Relaxed structures: Ti6PtSn2

In Ti6PtSn2, one Sn atom in 6 was replaced by Cd or Pb. All runs used one cell of 27 atoms, in which the atoms and the lattice relaxed.

Ti6PtSn2 (P-62m), relaxed in rMS-RPBEl (VASP):
{"group": "P-62m", "cell": {"a": 7.586, "c": 3.285}, "sites": [["Pt", "1a", 0, 0, 0], ["Sn", "2d", "1/3", "2/3", 0.5], ["Ti", "3f", 0, 0.3881, 0], ["Ti", "3g", 0, 0.7409, 0.5]]}

Cd substituting for Sn in Ti6PtSn2 (P-62m), 1 in 6, relaxed in r2SCAN (our DFT code):
{"group": "P-6", "cell": {"a": 7.598, "c": 9.769}, "sites": [["Cd", "1a", 0, 0, 0], ["Pt", "1f", "2/3", "1/3", 0.5], ["Pt", "2i", "2/3", "1/3", 0.1677], ["Sn", "1c", "1/3", "2/3", 0], ["Sn", "2g", 0, 0, 0.3237], ["Sn", "2h", "1/3", "2/3", 0.3373], ["Ti", "3j", 0.4092, 0.3333, 0], ["Ti", "3k", 0.054, 0.3242, 0.5], ["Ti", "6l", 0.0584, 0.3386, 0.1653], ["Ti", "6l", 0.4067, 0.3319, 0.3329]]}

Cd substituting for Sn in Ti6PtSn2 (P-62m), 1 in 6, relaxed in PBEsol (our DFT code):
{"group": "P-6", "cell": {"a": 7.544, "c": 9.666}, "sites": [["Cd", "1a", 0, 0, 0], ["Pt", "1f", "2/3", "1/3", 0.5], ["Pt", "2i", "2/3", "1/3", 0.1667], ["Sn", "1c", "1/3", "2/3", 0], ["Sn", "2g", 0, 0, 0.324], ["Sn", "2h", "1/3", "2/3", 0.3374], ["Ti", "3j", 0.4057, 0.3324, 0], ["Ti", "3k", 0.0521, 0.3245, 0.5], ["Ti", "6l", 0.0569, 0.3389, 0.1657], ["Ti", "6l", 0.4053, 0.3321, 0.3326]]}

Cd substituting for Sn in Ti6PtSn2 (P-62m), 1 in 6, relaxed in rMS-RPBEl (VASP):
{"group": "P-6", "cell": {"a": 7.615, "c": 9.771}, "sites": [["Cd", "1a", 0, 0, 0], ["Pt", "1f", "2/3", "1/3", 0.5], ["Pt", "2i", "2/3", "1/3", 0.1678], ["Sn", "1c", "1/3", "2/3", 0], ["Sn", "2g", 0, 0, 0.324], ["Sn", "2h", "1/3", "2/3", 0.3367], ["Ti", "3j", 0.4084, 0.3333, 0], ["Ti", "3k", 0.0535, 0.3238, 0.5], ["Ti", "6l", 0.0561, 0.3374, 0.1663], ["Ti", "6l", 0.4063, 0.3322, 0.3334]]}

Cd substituting for Sn in Ti6PtSn2 (P-62m), 1 in 6, relaxed in HSE06 (our DFT code):
{"group": "P-6", "cell": {"a": 7.596, "c": 9.668}, "sites": [["Cd", "1a", 0, 0, 0], ["Pt", "1f", "2/3", "1/3", 0.5], ["Pt", "2i", "2/3", "1/3", 0.1715], ["Sn", "1c", "1/3", "2/3", 0], ["Sn", "2g", 0, 0, 0.3233], ["Sn", "2h", "1/3", "2/3", 0.3364], ["Ti", "3j", 0.4134, 0.3346, 0], ["Ti", "3k", 0.0551, 0.3251, 0.5], ["Ti", "6l", 0.0577, 0.3377, 0.1647], ["Ti", "6l", 0.405, 0.3315, 0.3339]]}

Pb substituting for Sn in Ti6PtSn2 (P-62m), 1 in 6, relaxed in r2SCAN (our DFT code):
{"group": "P-6", "cell": {"a": 7.559, "c": 9.943}, "sites": [["Pb", "1a", 0, 0, 0], ["Pt", "1f", "2/3", "1/3", 0.5], ["Pt", "2i", "2/3", "1/3", 0.17], ["Sn", "1c", "1/3", "2/3", 0], ["Sn", "2g", 0, 0, 0.3329], ["Sn", "2h", "1/3", "2/3", 0.3354], ["Ti", "3j", 0.4151, 0.336, 0], ["Ti", "3k", 0.0577, 0.3318, 0.5], ["Ti", "6l", 0.0593, 0.3375, 0.169], ["Ti", "6l", 0.4084, 0.3332, 0.3346]]}

Pb substituting for Sn in Ti6PtSn2 (P-62m), 1 in 6, relaxed in PBEsol (our DFT code):
{"group": "P-6", "cell": {"a": 7.51, "c": 9.832}, "sites": [["Pb", "1a", 0, 0, 0], ["Pt", "1f", "2/3", "1/3", 0.5], ["Pt", "2i", "2/3", "1/3", 0.1707], ["Sn", "1c", "1/3", "2/3", 0], ["Sn", "2g", 0, 0, 0.3328], ["Sn", "2h", "1/3", "2/3", 0.3353], ["Ti", "3j", 0.414, 0.3359, 0], ["Ti", "3k", 0.056, 0.3318, 0.5], ["Ti", "6l", 0.0572, 0.3375, 0.1689], ["Ti", "6l", 0.4065, 0.3332, 0.3347]]}

Pb substituting for Sn in Ti6PtSn2 (P-62m), 1 in 6, relaxed in rMS-RPBEl (VASP):
{"group": "P-6", "cell": {"a": 7.589, "c": 9.908}, "sites": [["Pb", "1a", 0, 0, 0], ["Pt", "1f", "2/3", "1/3", 0.5], ["Pt", "2i", "2/3", "1/3", 0.1718], ["Sn", "1c", "1/3", "2/3", 0], ["Sn", "2g", 0, 0, 0.3339], ["Sn", "2h", "1/3", "2/3", 0.3338], ["Ti", "3j", 0.4159, 0.3361, 0], ["Ti", "3k", 0.0552, 0.3338, 0.5], ["Ti", "6l", 0.0561, 0.3357, 0.1678], ["Ti", "6l", 0.4064, 0.3333, 0.3342]]}

Pb substituting for Sn in Ti6PtSn2 (P-62m), 1 in 6, relaxed in HSE06 (our DFT code):
{"group": "P-6", "cell": {"a": 7.547, "c": 9.841}, "sites": [["Pb", "1a", 0, 0, 0], ["Pt", "1f", "2/3", "1/3", 0.5], ["Pt", "2i", "2/3", "1/3", 0.1704], ["Sn", "1c", "1/3", "2/3", 0], ["Sn", "2g", 0, 0, 0.333], ["Sn", "2h", "1/3", "2/3", 0.3356], ["Ti", "3j", 0.415, 0.3362, 0], ["Ti", "3k", 0.0577, 0.332, 0.5], ["Ti", "6l", 0.0597, 0.3374, 0.1697], ["Ti", "6l", 0.4075, 0.3332, 0.3347]]}
